Computed properties of PdCu5Ag3 (Imm2)

PdCu5Ag3 was modelled from PdCu8 (I4/mmm) by replacing 37.5% of the Cu by Ag in an ordered pattern.

r2SCAN: meta-GGA DFT (VASP), gave the structure
MACE-MPA-0: machine-learned potential, relaxed for itself

Computing times, on virtual CPUs of a shared Intel Xeon server
Method | k-points | One run
r2SCAN (VASP) | 9×9×9 | 5.6 min on 16 CPUs
MACE-MPA-0 | n/a | under 1 s on 1 CPU
One run is the wall time to compute the 9-atom cell from scratch, at fixed geometry with those k-points, plus any analysis of its bands, orbitals and charges, which differs between methods.

The density of states is a broadened average over interpolated bands, and can be 20% or more from the value at the Fermi level itself.

data_PdCu5Ag3
_symmetry_space_group_name_H-M 'Imm2'
_symmetry_Int_Tables_number 44
_cell_length_a 3.633
_cell_length_b 8.229
_cell_length_c 8.364
_cell_angle_alpha 90
_cell_angle_beta 90
_cell_angle_gamma 90
loop_
_atom_site_label
_atom_site_fract_x
_atom_site_fract_y
_atom_site_fract_z
Cu1 0 0.3294 0.6584
Ag1 0 0.3301 0.3277
Cu2 0 0 0.6579
Ag2 0 0 0.3394
Cu3 0 0.3337 0.0099
Pd1 0 0 0.0106

Property | Method and value
Formation energy (eV/atom) | r2SCAN gives 0.048, MACE-MPA-0 gives 0.042
Volume per atom (Å³) | r2SCAN gives 13.89, MACE-MPA-0 gives 14.49
Bulk modulus (GPa) | MACE-MPA-0 gives 113
Density of states within 0.4 eV of E_F (states/eV per atom) | r2SCAN gives 0.27

It has no band gap in r2SCAN.

At 0 K, MACE-MPA-0 finds no imaginary vibration in a supercell of 72 atoms. In r2SCAN it is unstable against its elements.